Relaxed structures: Mg2SSe

In Mg2SSe, one Se atom in 8 (site 1 of 2) was replaced by P, Cl or Br. All runs used one cell of 32 atoms, in which the atoms and the lattice relaxed.

P substituting for Se (site 1 of 2) in Mg2SSe (P3m1), 1 in 8, spin-polarized, relaxed in PBE (VASP):
{"group": "P3m1", "cell": {"a": 8.227, "c": 13.561}, "sites": [["Mg", "1a", 0, 0, 0.7396], ["Mg", "1b", "1/3", "2/3", 0.2626], ["Mg", "1c", "2/3", "1/3", 0.5005], ["Mg", "1c", "2/3", "1/3", 0.9998], ["Mg", "3d", 0.0009, 0.5005, 0.738], ["Mg", "3d", 0.1628, 0.3256, 0.0023], ["Mg", "3d", 0.1669, 0.3337, 0.4993], ["Mg", "3d", 0.3341, 0.167, 0.2628], ["P", "1a", 0, 0, 0.9256], ["S", "1b", "1/3", "2/3", 0.4435], ["S", "1c", "2/3", "1/3", 0.6827], ["S", "3d", 0.1672, 0.3343, 0.681], ["S", "3d", 0.3338, 0.1669, 0.4441], ["Se", "1c", "2/3", "1/3", 0.1914], ["Se", "3d", 0.0011, 0.5006, 0.9308], ["Se", "3d", 0.1666, 0.3332, 0.1932]]}

Cl substituting for Se (site 1 of 2) in Mg2SSe (P3m1), 1 in 8, relaxed in PBE (VASP):
{"group": "P3m1", "cell": {"a": 8.292, "c": 13.529}, "sites": [["Cl", "1a", 0, 0, 0.9294], ["Mg", "1a", 0, 0, 0.7289], ["Mg", "1b", "1/3", "2/3", 0.263], ["Mg", "1c", "2/3", "1/3", 0.0033], ["Mg", "1c", "2/3", "1/3", 0.4982], ["Mg", "3d", 0.1671, 0.3342, 0.4989], ["Mg", "3d", 0.1705, 0.341, 0.0016], ["Mg", "3d", 0.3335, 0.1668, 0.2634], ["Mg", "3d", 0.5009, 0.0019, 0.7365], ["S", "1b", "1/3", "2/3", 0.4451], ["S", "1c", "2/3", "1/3", 0.6818], ["S", "3d", 0.1667, 0.3334, 0.6838], ["S", "3d", 0.3326, 0.1663, 0.4452], ["Se", "1c", "2/3", "1/3", 0.1944], ["Se", "3d", 0.166, 0.3319, 0.1921], ["Se", "3d", 0.5011, 0.0022, 0.9304]]}

Br substituting for Se (site 1 of 2) in Mg2SSe (P3m1), 1 in 8, relaxed in PBE (VASP):
{"group": "P3m1", "cell": {"a": 8.309, "c": 13.585}, "sites": [["Br", "1a", 0, 0, 0.9312], ["Mg", "1a", 0, 0, 0.722], ["Mg", "1b", "1/3", "2/3", 0.2633], ["Mg", "1c", "2/3", "1/3", 0.0037], ["Mg", "1c", "2/3", "1/3", 0.4985], ["Mg", "3d", 0.1672, 0.3343, 0.4978], ["Mg", "3d", 0.1781, 0.3562, 0.0054], ["Mg", "3d", 0.3339, 0.167, 0.2643], ["Mg", "3d", 0.5009, 0.0019, 0.7354], ["S", "1b", "1/3", "2/3", 0.4445], ["S", "1c", "2/3", "1/3", 0.6815], ["S", "3d", 0.1673, 0.3347, 0.682], ["S", "3d", 0.3331, 0.1665, 0.4454], ["Se", "1c", "2/3", "1/3", 0.1943], ["Se", "3d", 0.1662, 0.3323, 0.194], ["Se", "3d", 0.5019, 0.0037, 0.9293]]}
